Computed properties of CuRu2P2I2 (F-43m)

CuRu2P2I2 was derived from CuRh2P2I2 (F-43m; itself made from CuRh2Se4 by substitution) by replacing Rh by Ru.

Method
The geometry is from PBE (VASP, 500 eV cutoff) under symmetry constraints. Values from the machine-learned potential MACE-MPA-0 follow a separate relaxation.

Computing times, on virtual CPUs of a shared server
Method | k-points | One run
PBE (VASP) | 5×5×5 | 2.8 min on 2 CPUs
MACE-MPA-0 | n/a | 1 s on 1 CPU
One run is the wall time to compute the 14-atom cell from scratch, at fixed geometry with those k-points, plus any analysis of its bands, orbitals and charges, which differs between methods.

A machine-learned potential finds that this structure, once disturbed, distorts and gains at least 15 meV per atom. The density of states is a broadened average over interpolated bands, and can be 20% or more from the value at the Fermi level itself. The formation energy's elemental references include the I2 molecule and orthorhombic P.

Structure
The crystal is cubic (F-43m). Its primitive cell in POSCAR format:
CuRu2P2I2
1.0
0 5.3167 5.3167
5.3167 0 5.3167
5.3167 5.3167 0
P Cu Ru I
4 2 4 4
Direct
0.1456 0.6181 0.6181
0.6181 0.6181 0.6181
0.6181 0.6181 0.1456
0.6181 0.1456 0.6181
0.75 0.75 0.75
0 0 0
0.7919 0.4027 0.4027
0.4027 0.7919 0.4027
0.4027 0.4027 0.7919
0.4027 0.4027 0.4027
0.1335 0.1335 0.1335
0.1335 0.5995 0.1335
0.5995 0.1335 0.1335
0.1335 0.1335 0.5995

Properties
Formation energy (eV/atom): PBE gives −0.180, MACE-MPA-0 gives −0.173
Volume per atom (Å³): PBE gives 21.47, MACE-MPA-0 gives 22.04
Bulk modulus (GPa): MACE-MPA-0 gives 56
Density of states within 0.4 eV of E_F (states/eV per atom): PBE gives 0.44

It has no band gap in PBE, and the states at the Fermi level are mainly Ru d.

Stability
At 0 K, MACE-MPA-0 finds no imaginary vibration at the zone centre.